Relaxed structures: CuSbTe2

In CuSbTe2 at 4 GPa, every Sb atom was replaced by P, As or Bi. Each began in the structure of CuSbTe2, and the atoms and the lattice relaxed at 4 GPa within its symmetry.

CuSbTe2 (R3m), at 4 GPa, relaxed in PBE (Quantum ESPRESSO):
{"group": "R3m", "cell": {"a": 3.853, "c": 22.829}, "sites": [["Cu", "3a", 0, 0, 0.5614], ["Sb", "3a", 0, 0, 0.9676], ["Te", "3a", 0, 0, 0.3902], ["Te", "3a", 0, 0, 0.8307]]}

CuPTe2 (R3m), at 4 GPa, relaxed in PBE (Quantum ESPRESSO):
{"group": "R3m", "cell": {"a": 3.617, "c": 22.172}, "sites": [["Cu", "3a", 0, 0, 0.4258], ["P", "3a", 0, 0, 0.036], ["Te", "3a", 0, 0, 0.1682], ["Te", "3a", 0, 0, 0.6199]]}

CuAsTe2 (R3m), at 4 GPa, relaxed in PBE (Quantum ESPRESSO):
{"group": "R3m", "cell": {"a": 3.778, "c": 21.78}, "sites": [["As", "3a", 0, 0, 0.0333], ["Cu", "3a", 0, 0, 0.4323], ["Te", "3a", 0, 0, 0.1698], ["Te", "3a", 0, 0, 0.6146]]}

CuBiTe2 (R3m), at 4 GPa, relaxed in PBE (Quantum ESPRESSO) (doubtful):
{"group": "R3m", "cell": {"a": 3.946, "c": 23.121}, "sites": [["Bi", "3a", 0, 0, 0.97], ["Cu", "3a", 0, 0, 0.5547], ["Te", "3a", 0, 0, 0.3929], ["Te", "3a", 0, 0, 0.8323]]}
